Zr4Ta3N7 (C2/m)

This crystal was built from Zr4Nb3N7 (C2/m; itself made from ZrN by substitution) by replacing Nb by Ta.

We optimised the atoms and lattice with plane-wave PBEsol in VASP, keeping the symmetry. For comparison we relaxed it with the machine-learned potential PET-MAD-S 1.6.

Computing times, on virtual CPUs of a shared server
Method | k-points | One run
PBEsol (VASP) | 9×9×4 | 2.5 min on 6 CPUs
PET-MAD-S 1.6 | n/a | under 1 s on 1 CPU
One run is the wall time to compute the 14-atom cell from scratch, at fixed geometry with those k-points, plus any analysis of its bands, orbitals and charges, which differs between methods.

A machine-learned potential finds that this structure, once disturbed, distorts and gains at least 7 meV per atom. The density of states is a broadened average over interpolated bands, and can be 20% or more from the value at the Fermi level itself.

The crystal is monoclinic (C2/m). Its primitive cell in fractional coordinates:
a, b, c = 3.165, 7.075, 7.731 Å; α, β, γ = 111.28°, 90°, 102.92°
N 0.2131 0.4262 0.1285
N 0.0695 0.1389 0.7109
N 0.9305 0.8611 0.2891
N 0.7869 0.5738 0.8715
N 0.6417 0.2833 0.4316
N 0.5 0 0
N 0.3583 0.7167 0.5684
Zr 0.929 0.8579 0.786
Zr 0.7858 0.5715 0.3526
Zr 0.2142 0.4285 0.6474
Zr 0.071 0.1421 0.214
Ta 0.6409 0.2817 0.9257
Ta 0.5 0 0.5
Ta 0.3591 0.7183 0.0743

At 0 K, PET-MAD-S 1.6 finds it unstable, with imaginary vibration at the zone centre (down to 71i cm⁻¹).

Method | Formation energy (eV/atom) | Volume per atom (Å³) | Bulk modulus (GPa) | Density of states within 0.4 eV of E_F (states/eV per atom)
PBEsol | −1.591 | 11.19 | n/a | 0.38
PET-MAD-S 1.6 | −1.541 | 11.50 | 230 | n/a

It has no band gap in PBEsol, and the states at the Fermi level are mainly Ta d and Zr d.